Relaxed structures: Y6RuSb2

Films of Y6RuSb2 with (10-10) faces were cut to different thicknesses. Each has the bulk's composition, and bare surfaces. Indices refer to the conventional cell of the ordered crystal (P-62m). The in-plane lattice was held at the bulk's, and all atoms relaxed.

The (10-10) surface of Y6RuSb2 (P-62m), 7.0 Å film, relaxed in r2SCAN:
9
Lattice="8.223 0 0 0 4.2018 0 0 0 18.6438" pbc="T T F"
Y 2.126 0 6.651
Sb 0 2.101 7.088
Y 5.133 2.101 7.536
Ru 4.434 0 9.322
Y 7.471 0 9.322
Y 2.358 2.101 9.322
Y 5.133 2.101 11.108
Sb 0 2.101 11.556
Y 2.126 0 11.993

The (10-10) surface of Y6RuSb2 (P-62m), 7.0 Å film, relaxed in PBEsol:
9
Lattice="8.1364 0 0 0 4.107 0 0 0 18.6438" pbc="T T F"
Y 2.136 0 6.673
Sb 8.132 2.053 7.101
Y 5.074 2.053 7.55
Ru 4.371 0 9.322
Y 7.388 0 9.322
Y 2.309 2.053 9.322
Y 5.074 2.053 11.094
Sb 8.132 2.053 11.543
Y 2.136 0 11.971

The (10-10) surface of Y6RuSb2 (P-62m), 14.1 Å film, relaxed in r2SCAN:
18
Lattice="8.223 0 0 0 4.2018 0 0 0 25.6902" pbc="T T F"
Y 2.243 0 6.644
Sb 0.028 2.101 7.126
Y 5.154 2.101 7.361
Ru 4.199 0 8.936
Y 7.415 0 9.327
Y 2.238 2.101 9.341
Y 5.053 2.101 10.864
Sb 0.004 2.101 11.686
Y 2.447 0 12.208
Y 6.559 0 13.482
Sb 4.115 2.101 14.004
Y 0.941 2.101 14.826
Y 6.349 2.101 16.35
Y 3.304 0 16.364
Ru 0.088 0 16.754
Y 1.043 2.101 18.329
Sb 4.139 2.101 18.564
Y 6.355 0 19.046

The (10-10) surface of Y6RuSb2 (P-62m), 14.1 Å film, relaxed in PBEsol:
18
Lattice="8.1364 0 0 0 4.107 0 0 0 25.6902" pbc="T T F"
Y 2.252 0 6.71
Sb 0.035 2.053 7.168
Y 5.112 2.053 7.429
Ru 4.148 0 8.991
Y 7.334 0 9.36
Y 2.197 2.053 9.385
Y 5.004 2.053 10.894
Sb 8.133 2.053 11.703
Y 2.4 0 12.228
Y 6.468 0 13.462
Sb 4.065 2.053 13.988
Y 0.935 2.053 14.796
Y 3.266 0 16.331
Y 6.265 2.053 16.305
Ru 0.08 0 16.699
Y 1.044 2.053 18.261
Sb 4.103 2.053 18.522
Y 6.32 0 18.981

The (10-10) surface of Y6RuSb2 (P-62m), 21.1 Å film, relaxed in r2SCAN:
27
Lattice="8.223 0 0 0 4.2018 0 0 0 32.7367" pbc="T T F"
Y 2.245 0 6.611
Sb 0.032 2.101 7.085
Y 5.163 2.101 7.318
Ru 4.193 0 8.879
Y 7.406 0 9.288
Y 2.236 2.101 9.31
Y 5.06 2.101 10.825
Sb 8.208 2.101 11.646
Y 2.464 0 12.169
Y 6.564 0 13.527
Sb 4.13 2.101 13.981
Y 0.977 2.101 14.693
Y 3.292 0 16.368
Ru 8.205 0 16.368
Y 6.267 2.101 16.368
Y 0.977 2.101 18.044
Sb 4.13 2.101 18.756
Y 6.564 0 19.21
Y 2.464 0 20.568
Sb 8.208 2.101 21.091
Y 5.06 2.101 21.912
Y 7.406 0 23.449
Y 2.236 2.101 23.427
Ru 4.193 0 23.858
Y 5.163 2.101 25.419
Sb 0.032 2.101 25.652
Y 2.245 0 26.126

The (10-10) surface of Y6RuSb2 (P-62m), 21.1 Å film, relaxed in PBEsol:
27
Lattice="8.1364 0 0 0 4.107 0 0 0 32.7367" pbc="T T F"
Y 2.255 0 6.716
Sb 0.037 2.053 7.166
Y 5.12 2.053 7.423
Ru 4.143 0 8.978
Y 7.322 0 9.357
Y 2.193 2.053 9.394
Y 5.009 2.053 10.896
Sb 8.113 2.053 11.694
Y 2.412 0 12.228
Y 6.491 0 13.549
Sb 4.085 2.053 14.004
Y 0.972 2.053 14.697
Ru 0 0 16.368
Y 3.271 0 16.368
Y 6.198 2.053 16.368
Y 0.972 2.053 18.039
Sb 4.085 2.053 18.732
Y 6.491 0 19.188
Y 2.412 0 20.508
Sb 8.113 2.053 21.042
Y 5.009 2.053 21.841
Y 2.193 2.053 23.342
Y 7.322 0 23.38
Ru 4.143 0 23.758
Y 5.12 2.053 25.313
Sb 0.037 2.053 25.571
Y 2.255 0 26.021
